Relaxed structures: Sc2CaSnO6

In Sc2CaSnO6, one Sc atom in 8 (site 1 of 2) was replaced by Zn, Y or Zr. All runs used one cell of 40 atoms, in which the atoms and the lattice relaxed.

Zn substituting for Sc (site 1 of 2) in Sc2CaSnO6 (R3), 1 in 8, spin-polarized, relaxed in PBE (VASP):
{"group": "R3", "cell": {"a": 10.984, "c": 14.668}, "sites": [["Ca", "3a", 0, 0, 0.0048], ["Ca", "9b", 0.001, 0.4998, 0.9975], ["O", "9b", 0.0008, 0.6579, 0.1193], ["O", "9b", 0.003, 0.1618, 0.119], ["O", "9b", 0.0088, 0.1758, 0.4528], ["O", "9b", 0.0139, 0.3103, 0.9483], ["O", "9b", 0.0157, 0.8108, 0.9482], ["O", "9b", 0.0216, 0.8695, 0.6143], ["O", "9b", 0.1672, 0.492, 0.4531], ["O", "9b", 0.1821, 0.1459, 0.2795], ["Sc", "3a", 0, 0, 0.7219], ["Sc", "9b", 0.1664, 0.8328, 0.5507], ["Sc", "9b", 0.1674, 0.8321, 0.0551], ["Sn", "3a", 0, 0, 0.5143], ["Sn", "9b", 0.1674, 0.3355, 0.8469], ["Zn", "3a", 0, 0, 0.2201]]}

Y substituting for Sc (site 1 of 2) in Sc2CaSnO6 (R3), 1 in 8, relaxed in PBE (VASP):
{"group": "R3", "cell": {"a": 11.068, "c": 14.724}, "sites": [["Ca", "3a", 0, 0, 0.9976], ["Ca", "9b", 0.1684, 0.3382, 0.3336], ["O", "9b", 0.0005, 0.6578, 0.1198], ["O", "9b", 0.0071, 0.1745, 0.4524], ["O", "9b", 0.0124, 0.8141, 0.9466], ["O", "9b", 0.016, 0.3131, 0.9463], ["O", "9b", 0.0242, 0.8719, 0.6144], ["O", "9b", 0.1647, 0.0032, 0.1175], ["O", "9b", 0.1699, 0.4929, 0.4529], ["O", "9b", 0.1765, 0.7024, 0.95], ["Sc", "3a", 0, 0, 0.7217], ["Sc", "9b", 0.1656, 0.8323, 0.0548], ["Sc", "9b", 0.166, 0.3334, 0.5517], ["Sn", "3a", 0, 0, 0.514], ["Sn", "9b", 0.0046, 0.5032, 0.514], ["Y", "3a", 0, 0, 0.22]]}

Zr substituting for Sc (site 1 of 2) in Sc2CaSnO6 (R3), 1 in 8, relaxed in PBE (VASP):
{"group": "R3", "cell": {"a": 11.074, "c": 14.651}, "sites": [["Ca", "3a", 0, 0, 0.993], ["Ca", "9b", 0.1675, 0.3357, 0.3326], ["O", "9b", 0.0035, 0.1561, 0.1203], ["O", "9b", 0.0058, 0.6588, 0.1201], ["O", "9b", 0.0067, 0.1772, 0.4532], ["O", "9b", 0.0142, 0.8089, 0.9487], ["O", "9b", 0.016, 0.3113, 0.9482], ["O", "9b", 0.0227, 0.871, 0.6147], ["O", "9b", 0.1739, 0.4916, 0.4536], ["O", "9b", 0.1784, 0.1433, 0.2814], ["Sc", "3a", 0, 0, 0.7203], ["Sc", "9b", 0.0007, 0.5003, 0.7216], ["Sc", "9b", 0.0015, 0.5005, 0.2187], ["Sn", "3a", 0, 0, 0.5124], ["Sn", "9b", 0.0051, 0.5029, 0.5109], ["Zr", "3a", 0, 0, 0.218]]}
